Relaxed structures: VMo

In VMo, one V atom in 16 was replaced by Nb or Hf. All runs used one cell of 32 atoms, in which the atoms and the lattice relaxed.

VMo (Pm-3m), relaxed in TM (VASP):
{"group": "Pm-3m", "cell": {"a": 3.058}, "sites": [["Mo", "1b", 0.5, 0.5, 0.5], ["V", "1a", 0, 0, 0]]}

VMo (Pm-3m), relaxed in HSE06 (our DFT code):
{"group": "Pm-3m", "cell": {"a": 3.042}, "sites": [["Mo", "1b", 0.5, 0.5, 0.5], ["V", "1a", 0, 0, 0]]}

Nb substituting for V in VMo (Pm-3m), 1 in 16, relaxed in r2SCAN (our DFT code):
{"group": "Fm-3m", "cell": {"a": 12.272}, "sites": [["Mo", "32f", 0.1246, 0.1246, 0.3754], ["Mo", "32f", 0.1267, 0.1267, 0.1267], ["Nb", "4a", 0, 0, 0], ["V", "4b", 0, 0, 0.5], ["V", "8c", 0.25, 0.25, 0.25], ["V", "24d", 0, 0.25, 0.25], ["V", "24e", 0, 0, 0.2519]]}

Nb substituting for V in VMo (Pm-3m), 1 in 16, relaxed in PBEsol (our DFT code):
{"group": "Fm-3m", "cell": {"a": 12.188}, "sites": [["Mo", "32f", 0.1247, 0.1247, 0.3753], ["Mo", "32f", 0.1266, 0.1266, 0.1266], ["Nb", "4a", 0, 0, 0], ["V", "4b", 0, 0, 0.5], ["V", "8c", 0.25, 0.25, 0.25], ["V", "24d", 0, 0.25, 0.25], ["V", "24e", 0, 0, 0.2519]]}

Nb substituting for V in VMo (Pm-3m), 1 in 16, relaxed in TM (VASP):
{"group": "Fm-3m", "cell": {"a": 12.273}, "sites": [["Mo", "32f", 0.1247, 0.1247, 0.3753], ["Mo", "32f", 0.1266, 0.1266, 0.1266], ["Nb", "4a", 0, 0, 0], ["V", "4b", 0, 0, 0.5], ["V", "8c", 0.25, 0.25, 0.25], ["V", "24d", 0, 0.25, 0.25], ["V", "24e", 0, 0, 0.2519]]}

Nb substituting for V in VMo (Pm-3m), 1 in 16, relaxed in HSE06 (our DFT code):
{"group": "Fm-3m", "cell": {"a": 12.21}, "sites": [["Mo", "32f", 0.1245, 0.1245, 0.3755], ["Mo", "32f", 0.1268, 0.1268, 0.1268], ["Nb", "4a", 0, 0, 0], ["V", "4b", 0, 0, 0.5], ["V", "8c", 0.25, 0.25, 0.25], ["V", "24d", 0, 0.25, 0.25], ["V", "24e", 0, 0, 0.2517]]}

Hf substituting for V in VMo (Pm-3m), 1 in 16, relaxed in r2SCAN (our DFT code):
{"group": "Fm-3m", "cell": {"a": 12.292}, "sites": [["Hf", "4a", 0, 0, 0], ["Mo", "32f", 0.1241, 0.1241, 0.3759], ["Mo", "32f", 0.1282, 0.1282, 0.1282], ["V", "4b", 0, 0, 0.5], ["V", "8c", 0.25, 0.25, 0.25], ["V", "24d", 0, 0.25, 0.25], ["V", "24e", 0, 0, 0.2514]]}

Hf substituting for V in VMo (Pm-3m), 1 in 16, relaxed in PBEsol (our DFT code):
{"group": "Fm-3m", "cell": {"a": 12.207}, "sites": [["Hf", "4a", 0, 0, 0], ["Mo", "32f", 0.1242, 0.1242, 0.3758], ["Mo", "32f", 0.128, 0.128, 0.128], ["V", "4b", 0, 0, 0.5], ["V", "8c", 0.25, 0.25, 0.25], ["V", "24d", 0, 0.25, 0.25], ["V", "24e", 0, 0, 0.2517]]}

Hf substituting for V in VMo (Pm-3m), 1 in 16, relaxed in TM (VASP):
{"group": "Fm-3m", "cell": {"a": 12.294}, "sites": [["Hf", "4a", 0, 0, 0], ["Mo", "32f", 0.1242, 0.1242, 0.3758], ["Mo", "32f", 0.128, 0.128, 0.128], ["V", "4b", 0, 0, 0.5], ["V", "8c", 0.25, 0.25, 0.25], ["V", "24d", 0, 0.25, 0.25], ["V", "24e", 0, 0, 0.2515]]}

Hf substituting for V in VMo (Pm-3m), 1 in 16, relaxed in HSE06 (our DFT code):
{"group": "Fm-3m", "cell": {"a": 12.233}, "sites": [["Hf", "4a", 0, 0, 0], ["Mo", "32f", 0.1239, 0.1239, 0.3761], ["Mo", "32f", 0.1286, 0.1286, 0.1286], ["V", "4b", 0, 0, 0.5], ["V", "8c", 0.25, 0.25, 0.25], ["V", "24d", 0, 0.25, 0.25], ["V", "24e", 0, 0, 0.2512]]}
